Computed properties of FeCoPdNi (R3m)

This crystal was modelled from FeCoPtNi (R3m; itself made from Ni3Fe by substitution) by replacing Pt by Pd.

We optimised the atoms and lattice with plane-wave PBE, keeping the symmetry. We then ran r2SCAN on the result. For comparison we relaxed it with the machine-learned potential PET-OMat-S.

Computing times, on virtual CPUs of a shared Intel Xeon (Granite Rapids) server
Method | k-points | One run
PBE | 15×15×15 | 67 s on 12 CPUs
r2SCAN | 15×15×15 | 9.5 min on 2 CPUs
PET-OMat-S | n/a | under 1 s on 1 CPU
One run is the wall time to compute the 4-atom cell from scratch, at fixed geometry with those k-points, plus any analysis of its bands, orbitals and charges, which differs between methods.

A machine-learned potential finds that this structure, once disturbed, distorts and gains at least 9 meV per atom. The density of states is a broadened average over interpolated bands, and can be 20% or more from the value at the Fermi level itself. Bulk FeCoPdNi (FeCoPdNi) was computed with parallel spins. At its relaxed geometry under PBE, the lower of two antiparallel starts ends about 15 meV per magnetic atom higher, and no other order was tried.

The crystal is trigonal, R3m (No. 160, hexagonal axes), with a = 2.619 Å, c = 25.179 Å. Its sites are Fe 3a (0, 0, 0.0038); Co 3a (0, 0, 0.7513); Ni 3a (0, 0, 0.4951); Pd 3a (0, 0, 0.2499).

At 0 K, PET-OMat-S finds almost no stiffness against one strain. In PBE it is unstable against its elements.

Formation energy (eV/atom): PBE gives 0.071, PET-OMat-S gives 0.055
Spin moment per atom (μB): PBE gives 1.35, r2SCAN gives 1.51
Volume per atom (Å³): PBE gives 12.46, PET-OMat-S gives 12.36
Density of states within 0.4 eV of E_F (states/eV per atom): PBE gives 1.22, r2SCAN gives 1.05

It has no band gap in PBE, and the states at the Fermi level are mainly Co d, Ni d and Fe d.

A sample of this composition has been made, with a cell that fits Fm-3m (Kitagawa, 2022).